Relaxed structures: GeSc2SeTe3

Biaxial strain was applied to GeSc2SeTe3 in the (100) plane. Positive strain is tensile. Indices refer to the conventional cell of the ordered crystal (Imm2). The atoms and the rest of the lattice relaxed, so that the only stress is the imposed one.

GeSc2SeTe3 (Imm2), +1.5% biaxial strain in the (100) plane, relaxed in PBE:
{"group": "Imm2", "cell": {"a": 5.791, "b": 5.976, "c": 11.673}, "sites": [["Ge", "2a", 0, 0, 0.0348], ["Sc", "2a", 0, 0, 0.4923], ["Sc", "2b", 0, 0.5, 0.744], ["Se", "2a", 0, 0, 0.2547], ["Te", "2a", 0, 0, 0.7373], ["Te", "2b", 0, 0.5, 0.4934], ["Te", "2b", 0, 0.5, 0.9935]]}

GeSc2SeTe3 (Imm2), +3% biaxial strain in the (100) plane, relaxed in PBE:
{"group": "Imm2", "cell": {"a": 5.771, "b": 6.064, "c": 11.846}, "sites": [["Ge", "2a", 0, 0, 0.0389], ["Sc", "2a", 0, 0, 0.4945], ["Sc", "2b", 0, 0.5, 0.743], ["Se", "2a", 0, 0, 0.2543], ["Te", "2a", 0, 0, 0.7339], ["Te", "2b", 0, 0.5, 0.4956], ["Te", "2b", 0, 0.5, 0.9897]]}

GeSc2SeTe3 (Imm2), +4.5% biaxial strain in the (100) plane, relaxed in PBE:
{"group": "Imm2", "cell": {"a": 5.75, "b": 6.153, "c": 12.018}, "sites": [["Ge", "2a", 0, 0, 0.0422], ["Sc", "2a", 0, 0, 0.4974], ["Sc", "2b", 0, 0.5, 0.742], ["Se", "2a", 0, 0, 0.2534], ["Te", "2a", 0, 0, 0.7312], ["Te", "2b", 0, 0.5, 0.4978], ["Te", "2b", 0, 0.5, 0.986]]}

GeSc2SeTe3 (Imm2), +4.5% biaxial strain in the (100) plane, other dimensions held, relaxed in PBE:
{"group": "Imm2", "cell": {"a": 5.81, "b": 6.153, "c": 12.018}, "sites": [["Ge", "2a", 0, 0, 0.0425], ["Sc", "2a", 0, 0, 0.496], ["Sc", "2b", 0, 0.5, 0.7424], ["Se", "2a", 0, 0, 0.2539], ["Te", "2a", 0, 0, 0.7303], ["Te", "2b", 0, 0.5, 0.4987], ["Te", "2b", 0, 0.5, 0.9862]]}
